Crystal record: AgSc2In (Pmmm)

This crystal was derived from MgSc2In (Pmmm) by replacing Mg by Ag.

How was it computed?
The geometry is from r2SCAN (our DFT code, 500 eV cutoff) under symmetry constraints. Values from the hybrid HSE06 (our DFT code) follow a separate relaxation.

Computing times, on virtual CPUs of a shared AMD EPYC server
Method | k-points | One run
r2SCAN (our DFT code) | 11×8×5 | 22 s on 1 CPU
MS-B86bl (VASP) | 11×8×5 | not given
MS2 (GPAW) | 11×8×5 | not given
HSE06 (our DFT code) | 9×7×4 | 38 s on 2 CPUs
HSE12s (our DFT code) | 9×7×4 | 47 s on 2 CPUs
One run is the wall time to compute the 4-atom cell from scratch, at fixed geometry with those k-points, plus any analysis of its bands, orbitals and charges, which differs between methods.

The cell's proportions changed by 42% as it relaxed. To within 0.02 Å, the relaxed crystal has the higher symmetry P4/mmm. In a test of crystals so near a higher symmetry, about one in twenty had stopped over 1 meV per atom short of its minimum. r2SCAN: This metal's phonons change too much with the k-mesh or smearing to give. The plasma energy is the unscreened one, from the bands' slopes on the Fermi surface, which was sampled on a fine grid of its own, and not on the k-mesh. It is not the plasmon's energy, which is shifted by transitions between bands. Among metals that have been measured, Drude fits to optical data mostly come within 10% of such values for simple and noble metals. They are up to about 40% lower for transition metals and their compounds, and lower still for strongly correlated ones. The mean over directions is a root mean square. The product ρλ of resistivity and mean free path follows from the Fermi surface alone, which was sampled on a fine grid of its own, and not on the k-mesh. It assumes one mean free path λ for all electrons, and gives neither ρ nor λ by itself. The smaller it is, the less resistivity a thin film's or wire's surfaces add. As a guide to real films it is rough: among metals that have been measured, fits to resistivity against thickness match it for some, and are larger for most, at times tenfold. The mean over directions is a harmonic one. HSE06 tends to make a metal's bands too wide and its moments too large, so a GGA is often nearer to measurement.

Where are the atoms?
The crystal is orthorhombic (Pmmm). Its primitive cell in POSCAR format:
AgSc2In
1.0
3.4184 0 0
0 3.4131 0
0 0 7.2608
Ag Sc In
1 2 1
Direct
0.5 0.5 0
0 0 0.234
0 0 0.766
0.5 0.5 0.5

What does the calculation predict?
Formation energy (eV/atom): r2SCAN gives −0.437, HSE06 gives −0.424
Volume per atom (Å³): r2SCAN gives 21.18, HSE06 gives 21.38
Drude plasma energy (mean over directions), in eV: r2SCAN gives 3.84
Resistivity times mean free path, ρλ (mean over directions), in 10⁻¹⁶ Ω m²: r2SCAN gives 14.7

It has no band gap in r2SCAN, and the states at the Fermi level are mainly Sc d. It has none in HSE06 or HSE12s either.

What is known of its stability?
At 0 K, r2SCAN finds no imaginary vibration at the zone centre, though PBEsol in our DFT code finds an imaginary vibration in a supercell of 128 atoms, which may only come from too few k-points.